Relaxed structures: Sn2Si3Ge5

In Sn2Si3Ge5, every Sn atom was replaced by C or Pb. Each began in the structure of Sn2Si3Ge5, and the atoms and the lattice relaxed within its symmetry.

Sn2Si3Ge5 (R3m), relaxed in r2SCAN (our DFT code):
{"group": "R3m", "cell": {"a": 4.082, "c": 50.213}, "sites": [["Ge", "3a", 0, 0, 0.15], ["Ge", "3a", 0, 0, 0.348], ["Ge", "3a", 0, 0, 0.5461], ["Ge", "3a", 0, 0, 0.7542], ["Ge", "3a", 0, 0, 0.9523], ["Si", "3a", 0, 0, 0.198], ["Si", "3a", 0, 0, 0.8017], ["Si", "3a", 0, 0, 0.9998], ["Sn", "3a", 0, 0, 0.4008], ["Sn", "3a", 0, 0, 0.5989]]}

Sn2Si3Ge5 (R3m), relaxed in HSE06 (our DFT code):
{"group": "R3m", "cell": {"a": 4.083, "c": 50.239}, "sites": [["Ge", "3a", 0, 0, 0.0477], ["Ge", "3a", 0, 0, 0.2459], ["Ge", "3a", 0, 0, 0.4538], ["Ge", "3a", 0, 0, 0.6519], ["Ge", "3a", 0, 0, 0.85], ["Si", "3a", 0, 0, 0.0001], ["Si", "3a", 0, 0, 0.1983], ["Si", "3a", 0, 0, 0.802], ["Sn", "3a", 0, 0, 0.4011], ["Sn", "3a", 0, 0, 0.5992]]}

Sn2Si3Ge5 (R3m), relaxed in LDA (CP2K):
{"group": "R3m", "cell": {"a": 4.024, "c": 49.43}, "sites": [["Ge", "3a", 0, 0, 0.0479], ["Ge", "3a", 0, 0, 0.2461], ["Ge", "3a", 0, 0, 0.4537], ["Ge", "3a", 0, 0, 0.6519], ["Ge", "3a", 0, 0, 0.85], ["Si", "3a", 0, 0, 0.0001], ["Si", "3a", 0, 0, 0.1983], ["Si", "3a", 0, 0, 0.8019], ["Sn", "3a", 0, 0, 0.401], ["Sn", "3a", 0, 0, 0.5992]]}

C2Si3Ge5 (R3m), relaxed in r2SCAN (our DFT code):
{"group": "R3m", "cell": {"a": 3.664, "c": 45.424}, "sites": [["C", "3a", 0, 0, 0.3995], ["C", "3a", 0, 0, 0.6023], ["Ge", "3a", 0, 0, 0.0528], ["Ge", "3a", 0, 0, 0.2558], ["Ge", "3a", 0, 0, 0.4434], ["Ge", "3a", 0, 0, 0.6464], ["Ge", "3a", 0, 0, 0.8495], ["Si", "3a", 0, 0, 0], ["Si", "3a", 0, 0, 0.2029], ["Si", "3a", 0, 0, 0.7972]]}

C2Si3Ge5 (R3m), relaxed in PBEsol (our DFT code):
{"group": "R3m", "cell": {"a": 3.647, "c": 45.501}, "sites": [["C", "3a", 0, 0, 0.3993], ["C", "3a", 0, 0, 0.6022], ["Ge", "3a", 0, 0, 0.053], ["Ge", "3a", 0, 0, 0.256], ["Ge", "3a", 0, 0, 0.4431], ["Ge", "3a", 0, 0, 0.6462], ["Ge", "3a", 0, 0, 0.8494], ["Si", "3a", 0, 0, 0.0003], ["Si", "3a", 0, 0, 0.2032], ["Si", "3a", 0, 0, 0.7973]]}

C2Si3Ge5 (R3m), relaxed in HSE06 (our DFT code):
{"group": "R3m", "cell": {"a": 3.654, "c": 45.468}, "sites": [["C", "3a", 0, 0, 0.3994], ["C", "3a", 0, 0, 0.6023], ["Ge", "3a", 0, 0, 0.0529], ["Ge", "3a", 0, 0, 0.256], ["Ge", "3a", 0, 0, 0.4432], ["Ge", "3a", 0, 0, 0.6463], ["Ge", "3a", 0, 0, 0.8495], ["Si", "3a", 0, 0, 0.0001], ["Si", "3a", 0, 0, 0.2031], ["Si", "3a", 0, 0, 0.7972]]}

Pb2Si3Ge5 (R3m), relaxed in r2SCAN (our DFT code):
{"group": "R3m", "cell": {"a": 4.121, "c": 51.303}, "sites": [["Ge", "3a", 0, 0, 0.1502], ["Ge", "3a", 0, 0, 0.3473], ["Ge", "3a", 0, 0, 0.5447], ["Ge", "3a", 0, 0, 0.756], ["Ge", "3a", 0, 0, 0.9535], ["Pb", "3a", 0, 0, 0.4006], ["Pb", "3a", 0, 0, 0.5981], ["Si", "3a", 0, 0, 0.1973], ["Si", "3a", 0, 0, 0.8024], ["Si", "3a", 0, 0, 0.9999]]}

Pb2Si3Ge5 (R3m), relaxed in PBEsol (our DFT code):
{"group": "R3m", "cell": {"a": 4.105, "c": 51.412}, "sites": [["Ge", "3a", 0, 0, 0.0463], ["Ge", "3a", 0, 0, 0.2437], ["Ge", "3a", 0, 0, 0.4554], ["Ge", "3a", 0, 0, 0.6528], ["Ge", "3a", 0, 0, 0.8497], ["Pb", "3a", 0, 0, 0.4022], ["Pb", "3a", 0, 0, 0.5997], ["Si", "3a", 0, 0, 0], ["Si", "3a", 0, 0, 0.1973], ["Si", "3a", 0, 0, 0.8028]]}

Pb2Si3Ge5 (R3m), relaxed in HSE06 (our DFT code):
{"group": "R3m", "cell": {"a": 4.127, "c": 51.049}, "sites": [["Ge", "3a", 0, 0, 0.0469], ["Ge", "3a", 0, 0, 0.2444], ["Ge", "3a", 0, 0, 0.455], ["Ge", "3a", 0, 0, 0.6525], ["Ge", "3a", 0, 0, 0.8499], ["Pb", "3a", 0, 0, 0.4017], ["Pb", "3a", 0, 0, 0.5992], ["Si", "3a", 0, 0, 0.0001], ["Si", "3a", 0, 0, 0.1976], ["Si", "3a", 0, 0, 0.8025]]}

Pb2Si3Ge5 (R3m), relaxed in LDA (CP2K):
{"group": "R3m", "cell": {"a": 4.054, "c": 50.102}, "sites": [["Ge", "3a", 0, 0, 0.1501], ["Ge", "3a", 0, 0, 0.3476], ["Ge", "3a", 0, 0, 0.5453], ["Ge", "3a", 0, 0, 0.7551], ["Ge", "3a", 0, 0, 0.9529], ["Pb", "3a", 0, 0, 0.4007], ["Pb", "3a", 0, 0, 0.5984], ["Si", "3a", 0, 0, 0.1977], ["Si", "3a", 0, 0, 0.8022], ["Si", "3a", 0, 0, 0.9999]]}

Pb2Si3Ge5 (R3m), held on the lattice of Sn2Si3Ge5, relaxed in r2SCAN (our DFT code):
{"group": "R3m", "cell": {"a": 4.083, "c": 50.183}, "sites": [["Ge", "3a", 0, 0, 0.1501], ["Ge", "3a", 0, 0, 0.3472], ["Ge", "3a", 0, 0, 0.5447], ["Ge", "3a", 0, 0, 0.7558], ["Ge", "3a", 0, 0, 0.9533], ["Pb", "3a", 0, 0, 0.4006], ["Pb", "3a", 0, 0, 0.5981], ["Si", "3a", 0, 0, 0.0001], ["Si", "3a", 0, 0, 0.1976], ["Si", "3a", 0, 0, 0.8026]]}

Pb2Si3Ge5 (R3m), held on the lattice of Sn2Si3Ge5, relaxed in PBEsol (our DFT code):
{"group": "R3m", "cell": {"a": 4.079, "c": 50.068}, "sites": [["Ge", "3a", 0, 0, 0.0466], ["Ge", "3a", 0, 0, 0.2439], ["Ge", "3a", 0, 0, 0.4557], ["Ge", "3a", 0, 0, 0.653], ["Ge", "3a", 0, 0, 0.8499], ["Pb", "3a", 0, 0, 0.4022], ["Pb", "3a", 0, 0, 0.5996], ["Si", "3a", 0, 0, 0.197], ["Si", "3a", 0, 0, 0.8024], ["Si", "3a", 0, 0, 0.9997]]}

Pb2Si3Ge5 (R3m), held on the lattice of Sn2Si3Ge5, relaxed in HSE06 (our DFT code):
{"group": "R3m", "cell": {"a": 4.084, "c": 50.216}, "sites": [["Ge", "3a", 0, 0, 0.047], ["Ge", "3a", 0, 0, 0.2445], ["Ge", "3a", 0, 0, 0.4551], ["Ge", "3a", 0, 0, 0.6526], ["Ge", "3a", 0, 0, 0.85], ["Pb", "3a", 0, 0, 0.4018], ["Pb", "3a", 0, 0, 0.5993], ["Si", "3a", 0, 0, 0.1975], ["Si", "3a", 0, 0, 0.8024], ["Si", "3a", 0, 0, 0]]}
